Relaxed structures: BaFe2TiO6

In BaFe2TiO6, one Ti atom in 4 was replaced by Nb, Sb or Ta. All runs used one cell of 40 atoms, in which the atoms and the lattice relaxed.

BaFe2TiO6 (R3), spin-polarized, relaxed in PBE (VASP):
{"group": "R3", "cell": {"a": 5.389, "c": 14.473}, "sites": [["Ba", "3a", 0, 0, 0.5118], ["Fe", "3a", 0, 0, 0.259], ["Fe", "3a", 0, 0, 0.7502], ["O", "9b", 0.0141, 0.3425, 0.9946], ["O", "9b", 0.1517, 0.7953, 0.8153], ["Ti", "3a", 0, 0, 0.0495]]}

Nb substituting for Ti in BaFe2TiO6 (R3), 1 in 4, spin-polarized, relaxed in PBE (VASP):
{"group": "R3", "cell": {"a": 10.821, "c": 14.594}, "sites": [["Ba", "3a", 0, 0, 0.4882], ["Ba", "9b", 0.1646, 0.8311, 0.8194], ["Fe", "3a", 0, 0, 0.25], ["Fe", "3a", 0, 0, 0.7384], ["Fe", "9b", 0.0063, 0.4985, 0.2478], ["Fe", "9b", 0.1657, 0.3399, 0.0771], ["Nb", "3a", 0, 0, 0.9548], ["O", "9b", 0.0005, 0.3324, 0.3356], ["O", "9b", 0.0122, 0.8414, 0.0082], ["O", "9b", 0.074, 0.1782, 0.1867], ["O", "9b", 0.075, 0.6776, 0.1869], ["O", "9b", 0.1041, 0.424, 0.1797], ["O", "9b", 0.1565, 0.0643, 0.8529], ["O", "9b", 0.1607, 0.1591, 0.6713], ["O", "9b", 0.1625, 0.6705, 0.0066], ["Ti", "9b", 0.0019, 0.503, 0.9507]]}

Sb substituting for Ti in BaFe2TiO6 (R3), 1 in 4, spin-polarized, relaxed in PBE (VASP):
{"group": "R3", "cell": {"a": 10.845, "c": 14.583}, "sites": [["Ba", "3a", 0, 0, 0.4873], ["Ba", "9b", 0.1659, 0.8306, 0.82], ["Fe", "3a", 0, 0, 0.251], ["Fe", "3a", 0, 0, 0.734], ["Fe", "9b", 0.0085, 0.5029, 0.2496], ["Fe", "9b", 0.1658, 0.3389, 0.0765], ["O", "9b", 0.0007, 0.329, 0.338], ["O", "9b", 0.0112, 0.8359, 0.0082], ["O", "9b", 0.0736, 0.1777, 0.1871], ["O", "9b", 0.0758, 0.6792, 0.1854], ["O", "9b", 0.1045, 0.4243, 0.1827], ["O", "9b", 0.1591, 0.0627, 0.8523], ["O", "9b", 0.1606, 0.16, 0.6706], ["O", "9b", 0.1641, 0.6715, 0.006], ["Sb", "3a", 0, 0, 0.9481], ["Ti", "9b", 0.0033, 0.5023, 0.9502]]}

Ta substituting for Ti in BaFe2TiO6 (R3), 1 in 4, spin-polarized, relaxed in PBE (VASP):
{"group": "R3", "cell": {"a": 10.826, "c": 14.616}, "sites": [["Ba", "3a", 0, 0, 0.4876], ["Ba", "9b", 0.1646, 0.8307, 0.8189], ["Fe", "3a", 0, 0, 0.2504], ["Fe", "3a", 0, 0, 0.7369], ["Fe", "9b", 0.0075, 0.4988, 0.2479], ["Fe", "9b", 0.1654, 0.34, 0.077], ["O", "9b", 0.0002, 0.3351, 0.0022], ["O", "9b", 0.0137, 0.8424, 0.0088], ["O", "9b", 0.0737, 0.1781, 0.1874], ["O", "9b", 0.075, 0.6776, 0.187], ["O", "9b", 0.1043, 0.4239, 0.1794], ["O", "9b", 0.157, 0.0638, 0.8535], ["O", "9b", 0.1602, 0.1595, 0.6711], ["O", "9b", 0.1625, 0.6705, 0.0067], ["Ta", "3a", 0, 0, 0.9534], ["Ti", "9b", 0.0024, 0.5034, 0.9505]]}
